Relaxed structures: Rb2ZrCl2Br4

A uniaxial stress strained Rb2ZrCl2Br4 along [010]. Positive strain is tensile. Indices refer to the conventional cell of the ordered crystal (C2/m). The atoms and the rest of the lattice relaxed, so that the only stress is the imposed one.

Rb2ZrCl2Br4 (C2/m), -2% uniaxial strain along [010], relaxed in r2SCAN:
{"group": "C2/m", "cell": {"a": 12.654, "b": 7.391, "c": 6.276, "beta": 96.22}, "sites": [["Br", "8j", 0.0935, 0.2523, 0.7894], ["Cl", "4i", 0.1532, 0, 0.2771], ["Rb", "4i", 0.1639, 0.5, 0.2776], ["Zr", "2a", 0, 0, 0]]}

Rb2ZrCl2Br4 (C2/m), -2% uniaxial strain along [010], relaxed in PBEsol:
{"group": "C2/m", "cell": {"a": 12.509, "b": 7.294, "c": 6.201, "beta": 96.29}, "sites": [["Br", "8j", 0.0926, 0.2537, 0.7861], ["Cl", "4i", 0.155, 0, 0.2767], ["Rb", "4i", 0.1649, 0.5, 0.2713], ["Zr", "2a", 0, 0, 0]]}

Rb2ZrCl2Br4 (C2/m), -1% uniaxial strain along [010], relaxed in r2SCAN:
{"group": "C2/m", "cell": {"a": 12.624, "b": 7.466, "c": 6.263, "beta": 96.21}, "sites": [["Br", "8j", 0.0933, 0.2509, 0.7892], ["Cl", "4i", 0.1536, 0, 0.2768], ["Rb", "4i", 0.1637, 0.5, 0.2764], ["Zr", "2a", 0, 0, 0]]}

Rb2ZrCl2Br4 (C2/m), -1% uniaxial strain along [010], relaxed in PBEsol:
{"group": "C2/m", "cell": {"a": 12.475, "b": 7.368, "c": 6.185, "beta": 96.22}, "sites": [["Br", "8j", 0.0919, 0.2523, 0.7846], ["Cl", "4i", 0.1562, 0, 0.2748], ["Rb", "4i", 0.1654, 0.5, 0.2681], ["Zr", "2a", 0, 0, 0]]}

Rb2ZrCl2Br4 (C2/m), +1% uniaxial strain along [010], relaxed in r2SCAN:
{"group": "C2/m", "cell": {"a": 12.548, "b": 7.617, "c": 6.241, "beta": 96.26}, "sites": [["Br", "8j", 0.0932, 0.248, 0.7888], ["Cl", "4i", 0.1549, 0, 0.2763], ["Rb", "4i", 0.1633, 0.5, 0.2731], ["Zr", "2a", 0, 0, 0]]}

Rb2ZrCl2Br4 (C2/m), +1% uniaxial strain along [010], relaxed in PBEsol:
{"group": "C2/m", "cell": {"a": 12.397, "b": 7.517, "c": 6.169, "beta": 96.38}, "sites": [["Br", "8j", 0.0919, 0.2492, 0.7849], ["Cl", "4i", 0.1574, 0, 0.275], ["Rb", "4i", 0.165, 0.5, 0.2651], ["Zr", "2a", 0, 0, 0]]}

Rb2ZrCl2Br4 (C2/m), +2% uniaxial strain along [010], relaxed in r2SCAN:
{"group": "C2/m", "cell": {"a": 12.511, "b": 7.693, "c": 6.231, "beta": 96.3}, "sites": [["Br", "8j", 0.0931, 0.2464, 0.7884], ["Cl", "4i", 0.1557, 0, 0.2758], ["Rb", "4i", 0.1632, 0.5, 0.2711], ["Zr", "2a", 0, 0, 0]]}

Rb2ZrCl2Br4 (C2/m), +2% uniaxial strain along [010], relaxed in PBEsol:
{"group": "C2/m", "cell": {"a": 12.358, "b": 7.591, "c": 6.163, "beta": 96.5}, "sites": [["Br", "8j", 0.0919, 0.2475, 0.7851], ["Cl", "4i", 0.1582, 0, 0.275], ["Rb", "4i", 0.1648, 0.5, 0.2633], ["Zr", "2a", 0, 0, 0]]}

Rb2ZrCl2Br4 (C2/m), +2% uniaxial strain along [010], other dimensions held, relaxed in r2SCAN:
{"group": "C2/m", "cell": {"a": 12.581, "b": 7.693, "c": 6.247, "beta": 96.24}, "sites": [["Br", "8j", 0.092, 0.2463, 0.7876], ["Cl", "4i", 0.1558, 0, 0.2732], ["Rb", "4i", 0.1647, 0.5, 0.2687], ["Zr", "2a", 0, 0, 0]]}

Rb2ZrCl2Br4 (C2/m), +2% uniaxial strain along [010], other dimensions held, relaxed in PBEsol:
{"group": "C2/m", "cell": {"a": 12.437, "b": 7.591, "c": 6.175, "beta": 96.26}, "sites": [["Br", "8j", 0.0915, 0.2475, 0.785], ["Cl", "4i", 0.1572, 0, 0.2734], ["Rb", "4i", 0.1655, 0.5, 0.2627], ["Zr", "2a", 0, 0, 0]]}
